Relaxed structures: AlAs

One point defect at a time was put into AlAs: Al vacancy; As vacancy. The perfect cell has 72 atoms. Its lattice was held, and the atoms relaxed.

A neutral Al vacancy in AlAs (P63mc), 72-atom cell, spin-polarized, relaxed in PBEsol:
{"group": "P3m1", "cell": {"a": 12.011, "c": 13.161}, "sites": [["Al", "1a", 0, 0, 0.5003], ["Al", "1b", "1/3", "2/3", 0.0007], ["Al", "1b", "1/3", "2/3", 0.4998], ["Al", "1c", "2/3", "1/3", 0.0011], ["Al", "1c", "2/3", "1/3", 0.4998], ["Al", "3d", 0.1057, 0.2114, 0.247], ["Al", "3d", 0.1106, 0.2212, 0.7549], ["Al", "3d", 0.1108, 0.5554, 0.2501], ["Al", "3d", 0.1114, 0.5557, 0.7503], ["Al", "3d", 0.4434, 0.2217, 0.2495], ["Al", "3d", 0.4443, 0.2222, 0.7503], ["Al", "6e", 0.0001, 0.3324, 0.4999], ["Al", "6e", 0.0002, 0.3285, 0.0006], ["As", "1a", 0, 0, 0.1632], ["As", "1a", 0, 0, 0.6873], ["As", "1b", "1/3", "2/3", 0.188], ["As", "1b", "1/3", "2/3", 0.6872], ["As", "1c", "2/3", "1/3", 0.188], ["As", "1c", "2/3", "1/3", 0.6873], ["As", "3d", 0.1026, 0.2052, 0.9414], ["As", "3d", 0.1106, 0.2212, 0.4357], ["As", "3d", 0.1107, 0.5554, 0.4378], ["As", "3d", 0.1108, 0.5554, 0.9379], ["As", "3d", 0.4444, 0.2222, 0.4373], ["As", "3d", 0.4445, 0.2223, 0.9376], ["As", "6e", 0.0005, 0.3327, 0.688], ["As", "6e", 0.0008, 0.3324, 0.1878]]}

A neutral As vacancy in AlAs (P63mc), 72-atom cell, spin-polarized, relaxed in PBEsol:
{"group": "P3m1", "cell": {"a": 12.011, "c": 13.161}, "sites": [["Al", "1a", 0, 0, 0.0397], ["Al", "1a", 0, 0, 0.5008], ["Al", "1b", "1/3", "2/3", 0.5001], ["Al", "1b", "1/3", "2/3", 0.9987], ["Al", "1c", "2/3", "1/3", 0.5005], ["Al", "1c", "2/3", "1/3", 0.9983], ["Al", "3d", 0.1029, 0.2058, 0.2379], ["Al", "3d", 0.1094, 0.2188, 0.7569], ["Al", "3d", 0.1106, 0.5553, 0.7486], ["Al", "3d", 0.1121, 0.556, 0.2511], ["Al", "3d", 0.4436, 0.2218, 0.7485], ["Al", "3d", 0.445, 0.2225, 0.2501], ["Al", "6e", 0.0009, 0.3309, 0.4983], ["Al", "6e", 0.3337, 0.0004, 0.0001], ["As", "1a", 0, 0, 0.6884], ["As", "1b", "1/3", "2/3", 0.1865], ["As", "1b", "1/3", "2/3", 0.6872], ["As", "1c", "2/3", "1/3", 0.1863], ["As", "1c", "2/3", "1/3", 0.6871], ["As", "3d", 0.107, 0.2139, 0.9474], ["As", "3d", 0.1089, 0.2178, 0.429], ["As", "3d", 0.1106, 0.5553, 0.4383], ["As", "3d", 0.1109, 0.5555, 0.9362], ["As", "3d", 0.4442, 0.2221, 0.9358], ["As", "3d", 0.4446, 0.2223, 0.4376], ["As", "6e", 0.0017, 0.3316, 0.6873], ["As", "6e", 0.3321, 0.0005, 0.1871]]}
